Relaxed structures: Ni2AuSn

Films of Ni2AuSn with (110) faces were cut to different thicknesses. Each has the bulk's composition, and bare surfaces. The in-plane lattice was held at the bulk's, and all atoms relaxed.

The (110) surface of Ni2AuSn (Fm-3m), 4.3 Å film, relaxed in PBEsol (Quantum ESPRESSO):
8
Lattice="4.3146 0 0 0 6.1018 0 0 0 15.1583" pbc="T T F"
Sn 2.157 0 6.282
Au 2.157 3.051 6.325
Ni 0 1.537 6.769
Ni 0 4.564 6.769
Ni 2.157 1.513 8.389
Ni 2.157 4.588 8.389
Au 0 0 8.833
Sn 0 3.051 8.877

The (110) surface of Ni2AuSn (Fm-3m), 6.5 Å film, relaxed in PBEsol (Quantum ESPRESSO):
12
Lattice="4.3146 0 0 0 6.1018 0 0 0 17.3167" pbc="T T F"
Sn 2.157 0 6.381
Au 2.157 3.051 6.48
Ni 0 1.529 6.612
Ni 0 4.573 6.612
Au 0 0 8.658
Ni 2.157 1.469 8.658
Sn 0 3.051 8.658
Ni 2.157 4.633 8.658
Ni 0 1.529 10.705
Ni 0 4.573 10.705
Au 2.157 3.051 10.837
Sn 2.157 0 10.936

The (110) surface of Ni2AuSn (Fm-3m), 8.6 Å film, relaxed in PBEsol (Quantum ESPRESSO):
16
Lattice="4.3146 0 0 0 6.1018 0 0 0 19.475" pbc="T T F"
Sn 2.157 0 6.239
Au 2.157 3.051 6.446
Ni 0 1.411 6.714
Ni 0 4.691 6.714
Ni 2.157 1.406 8.495
Ni 2.157 4.695 8.495
Sn 0 3.051 8.682
Au 0 0 8.885
Au 2.157 3.051 10.59
Sn 2.157 0 10.793
Ni 0 1.644 10.98
Ni 0 4.457 10.98
Ni 2.157 1.64 12.761
Ni 2.157 4.462 12.761
Au 0 0 13.029
Sn 0 3.051 13.236
